Relaxed structures: ZnGeN2

In ZnGeN2, one N atom in 14 (next to 3 Ge and 1 Zn) was replaced by C, O or S. All runs used one cell of 28 atoms, in which the atoms and the lattice relaxed.

C substituting for N (next to 3 Ge and 1 Zn) in ZnGeN2 (R3m), 1 in 14, relaxed in LDA (VASP):
{"group": "R3", "cell": {"a": 8.326, "c": 15.677}, "sites": [["C", "3a", 0, 0, 0.8746], ["Ge", "3a", 0, 0, 0.494], ["Ge", "9b", 0.0474, 0.8095, 0.1614], ["Ge", "9b", 0.1459, 0.4319, 0.4947], ["N", "3a", 0, 0, 0.3798], ["N", "9b", 0.0458, 0.8107, 0.5386], ["N", "9b", 0.0462, 0.8082, 0.0478], ["N", "9b", 0.1403, 0.4249, 0.3796], ["N", "9b", 0.1434, 0.4308, 0.8716], ["Zn", "3a", 0, 0, 0.0015], ["Zn", "9b", 0.0479, 0.811, 0.6702], ["Zn", "9b", 0.1442, 0.4274, 0.0028]]}

O substituting for N (next to 3 Ge and 1 Zn) in ZnGeN2 (R3m), 1 in 14, relaxed in LDA (VASP):
{"group": "R3", "cell": {"a": 8.445, "c": 15.529}, "sites": [["Ge", "3a", 0, 0, 0.5061], ["Ge", "9b", 0.0499, 0.2479, 0.1732], ["Ge", "9b", 0.1408, 0.7115, 0.5061], ["N", "3a", 0, 0, 0.6205], ["N", "9b", 0.0445, 0.2358, 0.7946], ["N", "9b", 0.0474, 0.2371, 0.2869], ["N", "9b", 0.1423, 0.7144, 0.6208], ["N", "9b", 0.1425, 0.7128, 0.128], ["O", "3a", 0, 0, 0.1291], ["Zn", "3a", 0, 0, 0.991], ["Zn", "9b", 0.0475, 0.2375, 0.6624], ["Zn", "9b", 0.1428, 0.7142, 0.9957]]}

S substituting for N (next to 3 Ge and 1 Zn) in ZnGeN2 (R3m), 1 in 14, relaxed in LDA (VASP):
{"group": "R3", "cell": {"a": 8.555, "c": 15.719}, "sites": [["Ge", "3a", 0, 0, 0.4928], ["Ge", "9b", 0.0438, 0.8035, 0.163], ["Ge", "9b", 0.1158, 0.3963, 0.4873], ["N", "3a", 0, 0, 0.3787], ["N", "9b", 0.0466, 0.8047, 0.0492], ["N", "9b", 0.0494, 0.8169, 0.5382], ["N", "9b", 0.1405, 0.4255, 0.3755], ["N", "9b", 0.1429, 0.4334, 0.8711], ["S", "3a", 0, 0, 0.8804], ["Zn", "3a", 0, 0, 0.0245], ["Zn", "9b", 0.0483, 0.8104, 0.6711], ["Zn", "9b", 0.148, 0.4288, 0.0025]]}
